Relaxed structures: Sn2GeSi5

In Sn2GeSi5, every Sn atom was replaced by C or Pb. Each began in the structure of Sn2GeSi5, and the atoms and the lattice relaxed within its symmetry.

C2GeSi5 (Cm), relaxed in PBEsol (Quantum ESPRESSO):
{"group": "Cm", "cell": {"a": 7.085, "b": 7.034, "c": 4.839, "beta": 92.11}, "sites": [["C", "2a", 0.277, 0, 0.764], ["C", "2a", 0.4712, 0, 0.9718], ["Ge", "2a", 0.0294, 0, 0.9819], ["Si", "2a", 0.2104, 0.5, 0.7764], ["Si", "4b", 0.2573, 0.2259, 0.5282], ["Si", "4b", 0.4987, 0.2172, 0.2247]]}

Pb2GeSi5 (Cm), held on the lattice of Sn2GeSi5, relaxed in PBEsol (Quantum ESPRESSO):
{"group": "Cm", "cell": {"a": 8.063, "b": 8.127, "c": 5.737, "beta": 90.22}, "sites": [["Ge", "2a", 0.4861, 0.5, 0.0403], ["Pb", "2a", 0.2081, 0, 0.704], ["Pb", "2a", 0.491, 0, 0.9908], ["Si", "2a", 0.2638, 0.5, 0.7502], ["Si", "4b", 0.0117, 0.2482, 0.2692], ["Si", "4b", 0.2638, 0.2745, 0.4881]]}
